Relaxed structures: Mg2Cd3STe4

In Mg2Cd3STe4, one Mg atom in 6 was replaced by Be, Sb or Au. All runs used one cell of 30 atoms, in which the atoms and the lattice relaxed.

Mg2Cd3STe4 (Cm), relaxed in r2SCAN (VASP):
{"group": "Cm", "cell": {"a": 7.761, "b": 22.602, "c": 4.515, "beta": 125.56}, "sites": [["Cd", "2a", 0.4613, 0, 0.9613], ["Cd", "4b", 0.0115, 0.2992, 0.0115], ["Mg", "4b", 0.0125, 0.0876, 0.0125], ["S", "2a", 0.2418, 0, 0.2419], ["Te", "4b", 0.2451, 0.1933, 0.2451], ["Te", "4b", 0.2544, 0.4049, 0.2544]]}

Mg2Cd3STe4 (Cm), relaxed in PBEsol (VASP):
{"group": "Cm", "cell": {"a": 7.707, "b": 22.455, "c": 4.477, "beta": 125.51}, "sites": [["Cd", "2a", 0.038, 0.5, 0.038], ["Cd", "4b", 0.4894, 0.2009, 0.9894], ["Mg", "4b", 0.4869, 0.4124, 0.9869], ["S", "2a", 0.254, 0.5, 0.754], ["Te", "4b", 0.2482, 0.0953, 0.7481], ["Te", "4b", 0.2545, 0.3061, 0.7545]]}

Be substituting for Mg in Mg2Cd3STe4 (Cm), 1 in 6, relaxed in r2SCAN (VASP):
30
Lattice="-4.483 -0.0123 -6.25 -8.9702 0.0125 6.253 -2.2416 11.1891 -3.1029" pbc="T T T"
Cd -4.454 11.138 -6.035
Cd -8.999 11.106 -5.919
Te -6.74 2.082 -4.658
Te -6.685 6.871 -4.685
S -6.703 11.171 -4.639
S -11.232 10.954 -4.474
Cd -6.724 4.498 -3.194
Cd -11.187 4.595 -3.181
Mg -6.774 9.214 -3.189
Be -11.218 9.253 -3.217
Te -13.247 9.09 -1.74
Te -9.17 9.077 -1.743
Te -4.492 9.057 -1.592
Te -13.449 4.328 -1.525
Te -8.949 4.314 -1.478
Te -4.504 4.35 -1.474
Mg -4.478 1.943 -0.069
Mg -13.473 1.953 -0.059
Cd -13.412 6.756 -0.14
Cd -8.958 6.766 -0.073
Mg -8.952 1.867 -0.034
Cd -4.534 6.731 0.011
Cd -8.972 11.111 0.258
Te -11.219 2.147 1.541
Te -6.7 2.151 1.593
Te -11.214 6.882 1.602
S -11.211 11.192 1.634
Te -6.761 7.094 1.703
Cd -11.235 4.516 3.086
Mg -11.166 9.233 3.08

Be substituting for Mg in Mg2Cd3STe4 (Cm), 1 in 6, relaxed in PBEsol (VASP):
30
Lattice="-4.4471 -0.0134 -6.2006 -8.9001 0.0133 6.2048 -2.2235 11.1096 -3.0764" pbc="T T T"
Cd -4.416 11.06 -5.999
Cd -8.934 11.021 -5.865
Te -6.627 6.81 -4.652
Te -6.692 2.066 -4.598
S -6.645 11.087 -4.632
S -11.146 10.855 -4.452
Cd -6.673 4.469 -3.162
Mg -6.723 9.148 -3.163
Be -11.127 9.171 -3.187
Cd -11.095 4.569 -3.146
Te -13.129 9.023 -1.724
Te -9.109 9.013 -1.723
Te -4.457 8.988 -1.565
Te -13.343 4.306 -1.515
Te -8.876 4.298 -1.46
Te -4.471 4.332 -1.459
Mg -13.374 1.936 -0.056
Mg -4.442 1.922 -0.073
Cd -13.307 6.71 -0.14
Cd -8.886 6.726 -0.065
Mg -8.877 1.843 -0.038
Cd -4.499 6.685 0.023
Cd -8.896 11.033 0.256
Te -11.13 2.144 1.539
Te -6.644 2.146 1.6
Te -11.128 6.826 1.586
S -11.124 11.114 1.595
Te -6.709 7.044 1.698
Cd -11.151 4.49 3.07
Mg -11.076 9.172 3.057

Sb substituting for Mg in Mg2Cd3STe4 (Cm), 1 in 6, spin-polarized, relaxed in r2SCAN (VASP):
30
Lattice="-4.5021 0.0348 -6.3755 -9.0367 -0.0564 6.3982 -2.2329 11.3852 -3.2634" pbc="T T T"
Cd -4.51 6.631 -6.395
Cd -4.504 11.379 -6.179
Te -6.723 2.219 -4.916
Te -6.797 6.944 -4.786
S -6.773 11.381 -4.804
Cd -11.247 4.595 -3.364
Mg -6.745 9.375 -3.378
Cd -6.776 4.553 -3.281
Cd -6.692 0.058 -3.086
Sb -11.29 9.976 -2.924
S -8.973 0.302 -1.835
Te -4.505 9.169 -1.712
Te -13.485 4.303 -1.627
Te -9.036 4.408 -1.606
Te -4.517 4.391 -1.598
Te -13.695 9.039 -1.466
Te -8.871 9.094 -1.526
Mg -13.498 1.936 -0.12
Mg -9.033 2.037 -0.13
Mg -4.524 1.997 -0.114
Cd -4.579 6.788 -0.099
Cd -8.945 6.658 0.033
Te -6.788 2.148 1.504
Te -11.272 2.056 1.572
Te -11.267 6.858 1.63
S -11.243 11.276 1.571
Te -6.732 7.017 1.69
Mg -11.292 9.289 3.034
Cd -11.289 4.458 3.126
Cd -6.791 0.023 3.371

Sb substituting for Mg in Mg2Cd3STe4 (Cm), 1 in 6, spin-polarized, relaxed in PBEsol (VASP):
30
Lattice="-4.4631 0.0394 -6.3372 -8.9581 -0.0576 6.3596 -2.2161 11.2757 -3.2507" pbc="T T T"
Cd -4.468 6.564 -6.356
Cd -4.471 11.264 -6.15
Te -6.662 2.211 -4.876
Te -6.736 6.87 -4.765
Mg -6.693 9.294 -3.367
Cd -6.718 4.516 -3.255
Cd -11.14 4.589 -3.34
Cd -6.631 0.06 -3.078
Sb -11.2 9.892 -2.92
S -8.902 0.264 -1.856
Te -4.467 9.074 -1.701
S -4.505 0.005 -1.559
Te -13.362 4.275 -1.633
Te -8.954 4.359 -1.594
Te -4.484 4.374 -1.583
Te -13.572 8.942 -1.458
Te -8.806 8.983 -1.523
Mg -13.374 1.919 -0.127
Mg -8.956 1.979 -0.127
Mg -4.489 1.985 -0.112
Cd -4.545 6.737 -0.085
Cd -8.855 6.585 0.041
Te -6.732 2.146 1.516
S -11.151 11.164 1.521
Te -11.174 2.035 1.581
Te -11.164 6.773 1.611
Te -6.674 7.007 1.704
Mg -11.191 9.198 3.002
Cd -11.197 4.414 3.117
Cd -6.748 0.009 3.328

Au substituting for Mg in Mg2Cd3STe4 (Cm), 1 in 6, relaxed in r2SCAN (VASP):
30
Lattice="-4.475 0.0208 -6.3097 -8.9731 -0.0189 6.3259 -2.239 11.3173 -3.1905" pbc="T T T"
Cd -4.475 11.288 -6.114
Te -6.715 2.166 -4.772
Te -6.723 6.943 -4.717
S -6.729 11.321 -4.72
Cd -11.201 4.579 -3.267
Mg -6.732 9.346 -3.277
Cd -6.734 4.547 -3.243
Au -11.17 9.401 -3.242
Cd -6.746 0.017 -2.905
S -8.967 0.043 -1.557
Te -13.393 9.126 -1.63
Te -8.985 9.125 -1.632
Te -4.48 9.157 -1.628
Te -13.43 4.363 -1.541
Te -8.969 4.391 -1.53
Te -4.496 4.388 -1.54
Mg -13.443 1.97 -0.079
Mg -8.981 1.97 -0.075
Mg -4.49 1.985 -0.088
Cd -13.446 6.77 -0.1
Cd -8.961 6.786 -0.068
Cd -4.513 6.786 -0.076
Cd -8.961 11.292 0.202
Te -11.215 2.126 1.577
Te -6.731 2.146 1.555
Te -11.211 6.908 1.625
S -11.202 11.282 1.605
Te -6.725 7.001 1.667
Cd -11.215 4.515 3.097
Mg -11.183 9.313 3.062

Au substituting for Mg in Mg2Cd3STe4 (Cm), 1 in 6, relaxed in PBEsol (VASP):
30
Lattice="-4.4321 0.0162 -6.2766 -8.897 -0.0099 6.2998 -2.2213 11.216 -3.1633" pbc="T T T"
Cd -4.444 11.182 -6.068
Te -6.654 2.149 -4.732
Te -6.666 6.866 -4.689
S -6.677 11.216 -4.707
Cd -6.678 4.504 -3.214
Cd -11.098 4.559 -3.234
Au -11.08 9.328 -3.21
Mg -6.685 9.258 -3.245
Cd -6.682 0.01 -2.9
S -8.885 0.013 -1.566
Te -8.928 9.046 -1.601
Te -13.258 9.057 -1.596
Te -4.441 9.066 -1.601
Te -13.307 4.352 -1.525
Te -8.889 4.357 -1.512
Te -4.454 4.357 -1.535
Mg -8.905 1.928 -0.067
Mg -13.323 1.96 -0.076
Mg -4.456 1.965 -0.087
Cd -13.331 6.726 -0.075
Cd -4.481 6.718 -0.064
Cd -8.872 6.725 -0.048
Cd -8.888 11.197 0.208
Te -11.117 2.118 1.594
Te -6.673 2.148 1.571
Te -11.107 6.845 1.624
S -11.107 11.192 1.586
Te -6.661 6.958 1.669
Cd -11.115 4.485 3.097
Mg -11.081 9.241 3.063
